Relaxed structures: Al4C3

Shear strain was applied to Al4C3 between [1-100] and [0001]. The strain is the decrease of the right angle between them, in hundredths of a radian. Only the atoms relaxed in the strained cells.

Al4C3 (R-3m), relaxed in mBEEF (VASP):
{"group": "R-3m", "cell": {"a": 3.324, "c": 24.813}, "sites": [["Al", "6c", 0, 0, 0.1302], ["Al", "6c", 0, 0, 0.2935], ["C", "3a", 0, 0, 0], ["C", "6c", 0, 0, 0.2167]]}

Al4C3 (R-3m), +1.12% shear strain between [1-100] and [0001], relaxed in r2SCAN (our DFT code):
{"group": "C2/m", "cell": {"a": 5.78, "b": 3.337, "c": 8.515, "beta": 102.43}, "sites": [["Al", "4i", 0.1311, 0, 0.3904], ["Al", "4i", 0.2064, 0.5, 0.1196], ["C", "2a", 0, 0, 0], ["C", "4i", 0.2153, 0, 0.6503]]}

Al4C3 (R-3m), +1.12% shear strain between [1-100] and [0001], relaxed in PBEsol (our DFT code):
{"group": "C2/m", "cell": {"a": 5.782, "b": 3.338, "c": 8.526, "beta": 102.42}, "sites": [["Al", "4i", 0.1309, 0, 0.3898], ["Al", "4i", 0.2063, 0.5, 0.1196], ["C", "2a", 0, 0, 0], ["C", "4i", 0.2152, 0, 0.65]]}

Al4C3 (R-3m), +1.12% shear strain between [1-100] and [0001], relaxed in LDA (Quantum ESPRESSO):
{"group": "C2/m", "cell": {"a": 5.738, "b": 3.313, "c": 8.461, "beta": 102.42}, "sites": [["Al", "4i", 0.131, 0, 0.3901], ["Al", "4i", 0.2062, 0.5, 0.1193], ["C", "2a", 0, 0, 0], ["C", "4i", 0.2152, 0, 0.6501]]}

Al4C3 (R-3m), +1.12% shear strain between [1-100] and [0001], relaxed in mBEEF (VASP):
{"group": "C2/m", "cell": {"a": 5.758, "b": 3.324, "c": 8.47, "beta": 102.45}, "sites": [["Al", "4i", 0.1311, 0, 0.3905], ["Al", "4i", 0.2064, 0.5, 0.1196], ["C", "2a", 0, 0, 0], ["C", "4i", 0.2153, 0, 0.6502]]}

Al4C3 (R-3m), +2.25% shear strain between [1-100] and [0001], relaxed in r2SCAN (our DFT code):
{"group": "C2/m", "cell": {"a": 5.78, "b": 3.337, "c": 8.494, "beta": 101.82}, "sites": [["Al", "4i", 0.1321, 0, 0.3904], ["Al", "4i", 0.2063, 0.5, 0.1196], ["C", "2a", 0, 0, 0], ["C", "4i", 0.2139, 0, 0.6503]]}

Al4C3 (R-3m), +2.25% shear strain between [1-100] and [0001], relaxed in PBEsol (our DFT code):
{"group": "C2/m", "cell": {"a": 5.782, "b": 3.338, "c": 8.505, "beta": 101.81}, "sites": [["Al", "4i", 0.132, 0, 0.3898], ["Al", "4i", 0.206, 0.5, 0.1196], ["C", "2a", 0, 0, 0], ["C", "4i", 0.2138, 0, 0.65]]}

Al4C3 (R-3m), +2.25% shear strain between [1-100] and [0001], relaxed in LDA (Quantum ESPRESSO):
{"group": "C2/m", "cell": {"a": 5.738, "b": 3.313, "c": 8.44, "beta": 101.81}, "sites": [["Al", "4i", 0.1321, 0, 0.3901], ["Al", "4i", 0.2058, 0.5, 0.1193], ["C", "2a", 0, 0, 0], ["C", "4i", 0.2138, 0, 0.6501]]}

Al4C3 (R-3m), +2.25% shear strain between [1-100] and [0001], relaxed in mBEEF (VASP):
{"group": "C2/m", "cell": {"a": 5.758, "b": 3.324, "c": 8.449, "beta": 101.84}, "sites": [["Al", "4i", 0.1322, 0, 0.3905], ["Al", "4i", 0.2063, 0.5, 0.1196], ["C", "2a", 0, 0, 0], ["C", "4i", 0.2139, 0, 0.6502]]}

Al4C3 (R-3m), +3.38% shear strain between [1-100] and [0001], relaxed in r2SCAN (our DFT code):
{"group": "C2/m", "cell": {"a": 5.781, "b": 3.337, "c": 8.474, "beta": 101.2}, "sites": [["Al", "4i", 0.1332, 0, 0.3904], ["Al", "4i", 0.2061, 0.5, 0.1196], ["C", "2a", 0, 0, 0], ["C", "4i", 0.2125, 0, 0.6503]]}

Al4C3 (R-3m), +3.38% shear strain between [1-100] and [0001], relaxed in PBEsol (our DFT code):
{"group": "C2/m", "cell": {"a": 5.783, "b": 3.338, "c": 8.484, "beta": 101.19}, "sites": [["Al", "4i", 0.133, 0, 0.3899], ["Al", "4i", 0.2056, 0.5, 0.1196], ["C", "2a", 0, 0, 0], ["C", "4i", 0.2123, 0, 0.65]]}

Al4C3 (R-3m), +3.38% shear strain between [1-100] and [0001], relaxed in LDA (Quantum ESPRESSO):
{"group": "C2/m", "cell": {"a": 5.739, "b": 3.313, "c": 8.419, "beta": 101.19}, "sites": [["Al", "4i", 0.1331, 0, 0.3902], ["Al", "4i", 0.2055, 0.5, 0.1194], ["C", "2a", 0, 0, 0], ["C", "4i", 0.2124, 0, 0.6501]]}

Al4C3 (R-3m), +3.38% shear strain between [1-100] and [0001], relaxed in mBEEF (VASP):
{"group": "C2/m", "cell": {"a": 5.759, "b": 3.324, "c": 8.429, "beta": 101.22}, "sites": [["Al", "4i", 0.1333, 0, 0.3906], ["Al", "4i", 0.2061, 0.5, 0.1197], ["C", "2a", 0, 0, 0], ["C", "4i", 0.2125, 0, 0.6502]]}
